Relaxed structures: Rh4SbAs

The amount of P in Rh4SbAs was varied, by putting it in place of one As atom in cells of 42 and 24 atoms. In each cell the atoms and the lattice relaxed.

P substituting for As in Rh4SbAs (R-3m), 14.3% P, relaxed in PBEsol (Quantum ESPRESSO):
{"group": "R-3", "cell": {"a": 10.871, "c": 20.153}, "sites": [["As", "18f", 0.0481, 0.8092, 0.6665], ["P", "3a", 0, 0, 0], ["Rh", "6c", 0, 0, 0.1158], ["Rh", "6c", 0, 0, 0.3707], ["Rh", "18f", 0.0466, 0.8138, 0.0365], ["Rh", "18f", 0.047, 0.8088, 0.2962], ["Rh", "18f", 0.0477, 0.8089, 0.5468], ["Rh", "18f", 0.0478, 0.8091, 0.7864], ["Sb", "3b", 0, 0, 0.5], ["Sb", "18f", 0.0475, 0.8106, 0.1664]]}

P substituting for As in Rh4SbAs (R-3m), 25% P, relaxed in PBEsol (Quantum ESPRESSO):
{"group": "R-3m", "cell": {"a": 8.201, "c": 20.138}, "sites": [["As", "9e", 0, 0.5, 0], ["P", "3a", 0, 0, 0], ["Rh", "6c", 0, 0, 0.1162], ["Rh", "6c", 0, 0, 0.3701], ["Rh", "18h", 0.0005, 0.5002, 0.8803], ["Rh", "18h", 0.007, 0.5035, 0.63], ["Sb", "3b", 0, 0, 0.5], ["Sb", "9d", 0, 0.5, 0.5]]}
